Relaxed structures: Sn2SeTe

In Sn2SeTe, every Sn atom was replaced by Cd or Pb. Each began in the structure of Sn2SeTe, and the atoms and the lattice relaxed within its symmetry.

Sn2SeTe (R-3m), relaxed in revPBE (GPAW):
{"group": "R-3m", "cell": {"a": 4.436, "c": 21.706}, "sites": [["Se", "3b", 0, 0, 0.5], ["Sn", "6c", 0, 0, 0.2447], ["Te", "3a", 0, 0, 0]]}

Cd2SeTe (R-3m), unstable to distortion according to a learned potential, relaxed in revPBE (GPAW):
{"group": "R-3m", "cell": {"a": 4.209, "c": 20.898}, "sites": [["Cd", "6c", 0, 0, 0.2444], ["Se", "3b", 0, 0, 0.5], ["Te", "3a", 0, 0, 0]]}

Pb2SeTe (R-3m), relaxed in revPBE (GPAW):
{"group": "R-3m", "cell": {"a": 4.55, "c": 22.309}, "sites": [["Pb", "6c", 0, 0, 0.2448], ["Se", "3b", 0, 0, 0.5], ["Te", "3a", 0, 0, 0]]}

Cd2SeTe (R-3m), held on the lattice of Sn2SeTe, relaxed in PBE (VASP):
{"group": "R-3m", "cell": {"a": 4.41, "c": 21.552}, "sites": [["Cd", "6c", 0, 0, 0.2443], ["Se", "3b", 0, 0, 0.5], ["Te", "3a", 0, 0, 0]]}

Cd2SeTe (R-3m), held on the lattice of Sn2SeTe, relaxed in revPBE (GPAW):
{"group": "R-3m", "cell": {"a": 4.435, "c": 21.694}, "sites": [["Cd", "6c", 0, 0, 0.2446], ["Se", "3b", 0, 0, 0.5], ["Te", "3a", 0, 0, 0]]}

Cd2SeTe (R-3m), held on the lattice of Sn2SeTe, relaxed in LDA (CP2K):
{"group": "R-3m", "cell": {"a": 4.3, "c": 20.97}, "sites": [["Cd", "6c", 0, 0, 0.2442], ["Se", "3b", 0, 0, 0.5], ["Te", "3a", 0, 0, 0]]}
